Relaxed structures: TiMo2RuN4

Films of TiMo2RuN4 with (11-20) faces were cut to different thicknesses. Each has the bulk's composition, and bare surfaces. The in-plane lattice was held at the bulk's, and all atoms relaxed.

TiMo2RuN4 (P-3m1), relaxed in PBEsol:
{"group": "P-3m1", "cell": {"a": 2.839, "c": 11.092}, "sites": [["Mo", "2c", 0, 0, 0.2511], ["N", "2d", "1/3", "2/3", 0.1325], ["N", "2d", "1/3", "2/3", 0.3741], ["Ru", "1a", 0, 0, 0], ["Ti", "1b", 0, 0, 0.5]]}

TiMo2RuN4 (P-3m1), relaxed in r2SCAN+D3(BJ)-ATM:
{"group": "P-3m1", "cell": {"a": 2.858, "c": 11.09}, "sites": [["Mo", "2c", 0, 0, 0.251], ["N", "2d", "1/3", "2/3", 0.1318], ["N", "2d", "1/3", "2/3", 0.3744], ["Ru", "1a", 0, 0, 0], ["Ti", "1b", 0, 0, 0.5]]}

The (11-20) surface of TiMo2RuN4 (P-3m1), 4.3 Å film, relaxed in r2SCAN:
24
Lattice="11.1077 0 0 0 4.9602 0 0 0 15.8388" pbc="T T F"
N 6.817 0.923 6.508
N 9.862 0.987 6.523
Ti 5.554 2.48 6.501
N 1.245 3.973 6.523
N 4.29 4.037 6.508
Mo 8.409 2.241 6.652
Ru 0 2.48 6.749
Mo 2.698 2.719 6.652
Ru 0 0 7.919
Ti 5.554 0 7.919
Mo 8.107 0.09 7.919
N 1.742 1.385 7.919
N 4.348 1.67 7.919
N 6.76 3.29 7.919
N 9.366 3.575 7.919
Mo 3.001 4.87 7.919
Ru 0 2.48 9.09
Mo 8.409 2.241 9.186
Mo 2.698 2.719 9.186
N 6.817 0.923 9.33
N 9.862 0.987 9.316
Ti 5.554 2.48 9.338
N 1.245 3.973 9.316
N 4.29 4.037 9.33

The (11-20) surface of TiMo2RuN4 (P-3m1), 4.3 Å film, relaxed in PBEsol:
24
Lattice="11.0917 0 0 0 4.9169 0 0 0 15.8388" pbc="T T F"
N 6.824 0.916 6.533
Ti 5.546 2.458 6.518
N 4.268 4.001 6.533
N 9.817 0.971 6.558
Mo 8.371 2.25 6.646
Mo 2.721 2.667 6.646
N 1.275 3.946 6.558
Ru 0 2.458 6.742
Ru 0 0 7.919
Ti 5.546 0 7.919
Mo 8.139 0.065 7.919
N 1.685 1.416 7.919
N 4.298 1.651 7.919
N 6.794 3.266 7.919
N 9.407 3.501 7.919
Mo 2.953 4.852 7.919
Ru 0 2.458 9.096
Mo 8.371 2.25 9.193
Mo 2.721 2.667 9.193
N 6.824 0.916 9.306
N 9.817 0.971 9.281
Ti 5.546 2.458 9.32
N 1.275 3.946 9.281
N 4.268 4.001 9.306

The (11-20) surface of TiMo2RuN4 (P-3m1), 5.7 Å film, relaxed in r2SCAN:
32
Lattice="11.1077 0 0 0 4.9602 0 0 0 17.2581" pbc="T T F"
N 9.804 0.983 6.505
Ti 5.554 2.48 6.51
N 1.304 3.978 6.505
N 6.872 0.955 6.573
Mo 8.329 2.349 6.617
Mo 2.778 2.611 6.617
N 4.235 4.005 6.573
Ru 0 2.48 6.877
Ru 0 0 7.626
Ti 5.554 0 7.732
N 4.246 1.637 7.837
N 6.862 3.323 7.837
Mo 8.256 0.039 7.919
N 1.592 1.566 7.906
N 9.515 3.394 7.906
Mo 2.852 4.921 7.919
Mo 2.852 2.441 9.339
Mo 8.256 2.519 9.339
N 6.862 0.843 9.421
N 9.515 0.914 9.352
N 1.592 4.047 9.352
N 4.246 4.118 9.421
Ti 5.554 2.48 9.526
Ru 0 2.48 9.632
Ru 0 0 10.381
Mo 2.778 0.131 10.641
Mo 8.329 4.829 10.641
Ti 5.554 0 10.748
N 4.235 1.525 10.685
N 6.872 3.435 10.685
N 1.304 1.498 10.753
N 9.804 3.463 10.753

The (11-20) surface of TiMo2RuN4 (P-3m1), 5.7 Å film, relaxed in PBEsol:
32
Lattice="11.0917 0 0 0 4.9169 0 0 0 17.2581" pbc="T T F"
N 9.783 0.971 6.522
N 1.309 3.946 6.522
N 6.878 0.949 6.593
Mo 8.323 2.334 6.627
Ti 5.546 2.458 6.565
Mo 2.768 2.583 6.627
N 4.214 3.968 6.593
Ru 0 2.458 6.883
Ru 0 0 7.649
Ti 5.546 0 7.765
N 4.212 1.626 7.848
N 6.88 3.291 7.848
Mo 8.258 0.024 7.912
N 1.567 1.571 7.928
N 9.525 3.346 7.928
Mo 2.834 4.893 7.912
N 9.525 0.887 9.331
Mo 2.834 2.434 9.346
Mo 8.258 2.483 9.346
N 1.567 4.03 9.331
N 6.88 0.833 9.41
N 4.212 4.084 9.41
Ti 5.546 2.458 9.493
Ru 0 2.458 9.609
Ru 0 0 10.376
Mo 2.768 0.124 10.632
Mo 8.323 4.793 10.632
Ti 5.546 0 10.694
N 1.309 1.488 10.737
N 4.214 1.509 10.666
N 6.878 3.408 10.666
N 9.783 3.429 10.737

The (11-20) surface of TiMo2RuN4 (P-3m1), 7.1 Å film, relaxed in r2SCAN:
40
Lattice="11.1077 0 0 0 4.9602 0 0 0 18.6775" pbc="T T F"
N 9.798 0.981 6.445
N 1.31 3.979 6.445
Ti 5.554 2.48 6.494
N 6.885 0.951 6.556
Mo 8.354 2.34 6.598
Mo 2.753 2.62 6.598
N 4.223 4.009 6.556
Ru 0 2.48 6.734
Ru 0 0 7.58
Ti 5.554 0 7.729
Mo 8.279 0.016 7.917
N 1.554 1.587 7.926
N 4.215 1.65 7.853
N 6.893 3.311 7.853
N 9.554 3.373 7.926
Mo 2.829 4.944 7.917
N 6.875 0.825 9.339
N 9.592 0.876 9.339
Ru 0 2.48 9.339
Mo 2.846 2.47 9.339
Ti 5.554 2.48 9.339
Mo 8.261 2.49 9.339
N 1.515 4.084 9.339
N 4.233 4.136 9.339
Mo 8.279 0.016 10.76
N 1.554 1.587 10.751
N 4.215 1.65 10.824
N 6.893 3.311 10.824
N 9.554 3.373 10.751
Mo 2.829 4.944 10.76
Ti 5.554 0 10.948
Ru 0 0 11.097
Ru 0 2.48 11.943
N 6.885 0.951 12.121
Mo 8.354 2.34 12.079
Mo 2.753 2.62 12.079
N 4.223 4.009 12.121
N 9.798 0.981 12.233
Ti 5.554 2.48 12.184
N 1.31 3.979 12.233

The (11-20) surface of TiMo2RuN4 (P-3m1), 7.1 Å film, relaxed in PBEsol:
40
Lattice="11.0917 0 0 0 4.9169 0 0 0 18.6775" pbc="T T F"
N 9.776 0.962 6.498
N 1.316 3.954 6.498
N 6.887 0.941 6.589
Mo 8.344 2.321 6.612
Ti 5.546 2.458 6.558
Mo 2.748 2.596 6.612
N 4.205 3.975 6.589
Ru 0 2.458 6.76
Ru 0 0 7.656
Ti 5.546 0 7.787
Mo 8.279 0.006 7.917
N 1.535 1.59 7.935
N 4.184 1.636 7.877
N 6.907 3.281 7.877
N 9.557 3.326 7.935
Mo 2.812 4.911 7.917
N 6.9 0.805 9.339
N 9.608 0.846 9.339
Ru 0 2.458 9.339
Mo 2.827 2.458 9.339
Ti 5.546 2.458 9.339
Mo 8.265 2.459 9.339
N 1.484 4.071 9.339
N 4.192 4.111 9.339
N 1.535 1.59 10.743
N 9.557 3.326 10.743
Mo 8.279 0.006 10.76
N 4.184 1.636 10.8
N 6.907 3.281 10.8
Mo 2.812 4.911 10.76
Ti 5.546 0 10.891
Ru 0 0 11.021
Ru 0 2.458 11.918
N 6.887 0.941 12.089
Mo 8.344 2.321 12.066
Ti 5.546 2.458 12.119
Mo 2.748 2.596 12.066
N 4.205 3.975 12.089
N 9.776 0.962 12.18
N 1.316 3.954 12.18

The (11-20) surface of TiMo2RuN4 (P-3m1), 7.1 Å film, relaxed in r2SCAN+D3(BJ)-ATM:
40
Lattice="11.0904 0 0 0 4.9505 0 0 0 18.6775" pbc="T T F"
N 9.779 0.974 6.455
Ti 5.545 2.475 6.497
N 1.311 3.976 6.455
N 6.874 0.947 6.559
Mo 8.342 2.338 6.602
Mo 2.748 2.612 6.602
N 4.217 4.003 6.559
Ru 0 2.475 6.735
Ru 0 0 7.601
Ti 5.545 0 7.736
Mo 8.267 0.016 7.918
N 1.549 1.584 7.931
N 4.207 1.646 7.856
N 6.883 3.304 7.856
N 9.541 3.367 7.931
Mo 2.824 4.934 7.918
N 6.865 0.821 9.339
N 9.586 0.871 9.339
Ru 0 2.475 9.339
Mo 2.841 2.466 9.339
Ti 5.545 2.475 9.339
Mo 8.25 2.485 9.339
N 1.504 4.079 9.339
N 4.226 4.129 9.339
N 1.549 1.584 10.747
N 9.541 3.367 10.747
Mo 8.267 0.016 10.76
N 4.207 1.646 10.821
N 6.883 3.304 10.821
Mo 2.824 4.934 10.76
Ti 5.545 0 10.941
Ru 0 0 11.077
Ru 0 2.475 11.942
N 6.874 0.947 12.119
Mo 8.342 2.338 12.075
Mo 2.748 2.612 12.075
N 4.217 4.003 12.119
N 9.779 0.974 12.223
Ti 5.545 2.475 12.18
N 1.311 3.976 12.223
